B2Ga2Al3P7 (R3m)

B2Ga2Al3P7 was modelled from In2Ga2Al3As7 (R3m; itself made from AlAs by substitution) by replacing In by B, then replacing As by P.

How was it computed?
Our DFT code relaxed the cell in r2SCAN, with our DFT code's soft PAW datasets, plane waves to 500 eV, Gaussian smearing of 0.02 eV. That geometry also served for the hybrid HSE06 (VASP). A copy was also relaxed with PBEsol (our DFT code).

Computing times, on virtual CPUs of a shared AMD EPYC server
Method | k-points | One run
r2SCAN (our DFT code) | 7×7×7 | 1.7 min on 1 CPU
PBEsol (our DFT code) | 7×7×7 | 56 s on 1 CPU
r2SCAN+D3(BJ) (VASP) | 7×7×7 | not given
MN15-L (VASP) | 7×7×7 | not given
PBEsol0 (VASP) | 4×4×4 | not given
HSE06 (VASP) | 4×4×4 | not given
One run is the wall time to compute the 14-atom cell from scratch, at fixed geometry with those k-points, plus any analysis of its bands, orbitals and charges, which differs between methods.

The formation energy's elemental references include orthorhombic P.

Where are the atoms?
Trigonal, R3m (No. 160, hexagonal axes), with a = 3.687 Å, c = 64.139 Å
Al 3a (0, 0, 0.0027), 3a (0, 0, 0.1440), 3a (0, 0, 0.5687)
Ga 3a (0, 0, 0.4269), 3a (0, 0, 0.2856)
P 3a (0, 0, 0.6833), 3a (0, 0, 0.3903), 3a (0, 0, 0.1073), 3a (0, 0, 0.8247), 3a (0, 0, 0.5317), 3a (0, 0, 0.2492), 3a (0, 0, 0.9660)
B 3a (0, 0, 0.7141), 3a (0, 0, 0.8554)

What does the calculation predict?
Band gap (eV): r2SCAN gives 1.27, HSE06 gives 1.82, PBEsol gives 0.89
Formation energy (eV/atom): r2SCAN gives −0.380, PBEsol gives −0.268
Volume per atom (Å³): r2SCAN gives 17.98, PBEsol gives 17.79
Bulk modulus (GPa): PBEsol gives 97

In r2SCAN the valence edge is mainly P p. The hybrid PBEsol0 in the program VASP disagrees on the band gap, giving 2.43 eV.

What is known of its stability?
At 0 K, r2SCAN finds no imaginary vibration at the zone centre.